Relaxed structures: W3Mo2Si10

The amount of Al in W3Mo2Si10 was varied, by putting it in place of one Si atom (site 3 of 5) in cells of 30 and 15 atoms. In each cell the atoms and the lattice relaxed.

W3Mo2Si10 (C2/m), relaxed in SCAN (VASP):
{"group": "C2/m", "cell": {"a": 8.443, "b": 3.196, "c": 14.987, "beta": 99.17}, "sites": [["Mo", "4i", 0.0998, 0.5, 0.5999], ["Si", "4i", 0.0314, 0.5, 0.8667], ["Si", "4i", 0.0674, 0, 0.7327], ["Si", "4i", 0.132, 0, 0.4673], ["Si", "4i", 0.1688, 0.5, 0.3332], ["Si", "4i", 0.2321, 0.5, 0.067], ["W", "2a", 0, 0, 0], ["W", "4i", 0.2005, 0, 0.2001]]}

Al substituting for Si (site 3 of 5) in W3Mo2Si10 (C2/m), 5% Al, relaxed in PBEsol (VASP):
30
Lattice="-4.2434 1.5989 0.0173 4.2439 4.7983 -0.0176 -1.8542 -1.5988 -14.8155" pbc="T T T"
Si -4.274 1.599 -13.796
Si -0.034 3.201 -13.839
Si -2.442 0.005 -12.826
Si -2.438 3.194 -12.824
W -0.629 1.621 -11.886
W -0.655 4.779 -11.874
Si 1.183 3.2 -10.853
Al -3.034 1.596 -10.835
Si -1.189 0.002 -9.888
Si -1.223 3.198 -9.873
Mo 0.577 4.776 -8.857
Mo 0.575 1.621 -8.85
Si -1.861 1.599 -7.908
Si 2.398 3.199 -7.904
Si -4.256 1.602 -6.909
Si -0.014 3.195 -6.93
Mo -2.443 3.197 -5.905
Mo 1.8 4.8 -5.927
Si -0.638 1.599 -4.948
Si -0.637 4.799 -4.948
Si -3.04 1.599 -3.959
Si 1.204 3.198 -3.978
W -1.222 0 -2.963
W -1.222 3.199 -2.965
Si 0.593 1.6 -1.985
Si 0.592 4.798 -1.986
Si -1.814 1.602 -0.987
Si 2.431 3.196 -1.002
W 0.002 0.003 -0.013
W 0.004 3.196 -0.02

Al substituting for Si (site 3 of 5) in W3Mo2Si10 (C2/m), 10% Al, relaxed in PBEsol (VASP):
15
Lattice="0 -3.1964 0 -4.2646 -1.5982 0.0258 2.4306 0 -14.8657" pbc="T T T"
Si 0.002 -3.196 -13.854
Si 1.836 -1.598 -12.866
W -0.629 -1.598 -11.937
Al 1.238 -3.196 -10.863
Si -1.174 -3.196 -9.908
Mo 0.582 -1.598 -8.829
Si -1.853 -1.598 -7.917
Si -0.009 -3.196 -6.934
Mo -2.446 -3.196 -5.894
Si -0.634 -1.598 -4.958
Si -3.05 -1.598 -3.963
W -1.222 -3.196 -2.965
Si -3.662 -3.196 -1.97
Si -1.82 -1.598 -0.986
W 0.004 -3.196 -0.034

Al substituting for Si (site 3 of 5) in W3Mo2Si10 (C2/m), 10% Al, relaxed in SCAN (VASP):
15
Lattice="0 -3.1939 0 -4.2617 -1.5969 0.0277 2.4358 0 -14.8451" pbc="T T T"
Si 0.005 -3.194 -13.833
Si 1.849 -1.597 -12.841
W -0.618 -1.597 -11.922
Al 1.244 -3.194 -10.851
Si -1.171 -3.194 -9.911
Mo 0.582 -1.597 -8.822
Si -1.855 -1.597 -7.906
Si -0.007 -3.194 -6.927
Mo -2.442 -3.194 -5.879
Si -0.634 -1.597 -4.946
Si -3.044 -1.597 -3.95
W -1.22 -3.194 -2.956
Si -3.663 -3.194 -1.961
Si -1.813 -1.597 -0.983
W 0.004 -3.194 -0.035
